Relaxed structures: SnGeO2

In SnGeO2, every O atom was replaced by S, Se or Te. Each began in the structure of SnGeO2, and the atoms and the lattice relaxed within its symmetry.

SnGeO2 (P4/nmm), relaxed in LDA (SIESTA):
{"group": "P4/nmm", "origin": 2, "cell": {"a": 3.697, "c": 8.864}, "sites": [["Ge", "2c", 0.25, 0.25, 0.6113], ["O", "2a", 0.25, 0.75, 0], ["O", "2b", 0.25, 0.75, 0.5], ["Sn", "2c", 0.25, 0.25, 0.1357]]}

SnGeS2 (P4/nmm), unstable to distortion according to a learned potential, relaxed in LDA (SIESTA):
{"group": "P4/nmm", "origin": 2, "cell": {"a": 4.718, "c": 7.917}, "sites": [["Ge", "2c", 0.25, 0.25, 0.6355], ["S", "2a", 0.25, 0.75, 0], ["S", "2b", 0.25, 0.75, 0.5], ["Sn", "2c", 0.25, 0.25, 0.1638]]}

SnGeSe2 (P4/nmm), unstable to distortion according to a learned potential, relaxed in rev-vdW-DF2 (VASP):
{"group": "P4/nmm", "origin": 2, "cell": {"a": 5.031, "c": 8.223}, "sites": [["Ge", "2c", 0.25, 0.25, 0.6329], ["Se", "2a", 0.25, 0.75, 0], ["Se", "2b", 0.25, 0.75, 0.5], ["Sn", "2c", 0.25, 0.25, 0.1644]]}

SnGeTe2 (P4/nmm), unstable to distortion according to a learned potential, relaxed in rev-vdW-DF2 (VASP):
{"group": "P4/nmm", "origin": 2, "cell": {"a": 5.303, "c": 8.489}, "sites": [["Ge", "2c", 0.25, 0.25, 0.6568], ["Sn", "2c", 0.25, 0.25, 0.1874], ["Te", "2a", 0.25, 0.75, 0], ["Te", "2b", 0.25, 0.75, 0.5]]}
